Relaxed structures: CoNiTi2O6

In CoNiTi2O6, one Co atom in 4 was replaced by Al or Fe. All runs used one cell of 40 atoms, in which the atoms and the lattice relaxed.

CoNiTi2O6 (R3), spin-polarized, relaxed in PBE:
{"group": "R3", "cell": {"a": 5.073, "c": 13.893}, "sites": [["Co", "3a", 0, 0, 0.3548], ["Ni", "3a", 0, 0, 0.6504], ["O", "9b", 0.0171, 0.3149, 0.7521], ["O", "9b", 0.0318, 0.6798, 0.9126], ["Ti", "3a", 0, 0, 0.1442], ["Ti", "3a", 0, 0, 0.8565]]}

Al substituting for Co in CoNiTi2O6 (R3), 1 in 4, spin-polarized, relaxed in PBE:
{"group": "R3", "cell": {"a": 10.117, "c": 13.829}, "sites": [["Al", "3a", 0, 0, 0.3496], ["Co", "9b", 0.1667, 0.8332, 0.6865], ["Ni", "3a", 0, 0, 0.6508], ["Ni", "9b", 0, 0.5004, 0.6503], ["O", "9b", 0.0079, 0.6827, 0.5765], ["O", "9b", 0.0084, 0.1827, 0.5809], ["O", "9b", 0.0095, 0.1524, 0.2523], ["O", "9b", 0.0172, 0.3397, 0.0879], ["O", "9b", 0.019, 0.8414, 0.0858], ["O", "9b", 0.1595, 0.1497, 0.7515], ["O", "9b", 0.1694, 0.1622, 0.4159], ["O", "9b", 0.1729, 0.4905, 0.5791], ["Ti", "3a", 0, 0, 0.1407], ["Ti", "3a", 0, 0, 0.855], ["Ti", "9b", 0.0005, 0.5012, 0.1449], ["Ti", "9b", 0.0007, 0.4971, 0.8566]]}

Fe substituting for Co in CoNiTi2O6 (R3), 1 in 4, spin-polarized, relaxed in PBE:
{"group": "R3", "cell": {"a": 10.146, "c": 13.911}, "sites": [["Co", "9b", 0.0004, 0.5, 0.3545], ["Fe", "3a", 0, 0, 0.3531], ["Ni", "3a", 0, 0, 0.6506], ["Ni", "9b", 0.1664, 0.3336, 0.9836], ["O", "9b", 0.0068, 0.658, 0.2458], ["O", "9b", 0.0074, 0.1568, 0.2462], ["O", "9b", 0.0089, 0.1826, 0.5797], ["O", "9b", 0.0179, 0.8415, 0.085], ["O", "9b", 0.018, 0.3421, 0.0857], ["O", "9b", 0.1576, 0.1489, 0.7523], ["O", "9b", 0.1599, 0.6751, 0.0859], ["O", "9b", 0.1731, 0.4908, 0.5792], ["Ti", "3a", 0, 0, 0.1421], ["Ti", "3a", 0, 0, 0.8557], ["Ti", "9b", 0.1666, 0.3349, 0.4788], ["Ti", "9b", 0.1668, 0.8327, 0.1894]]}
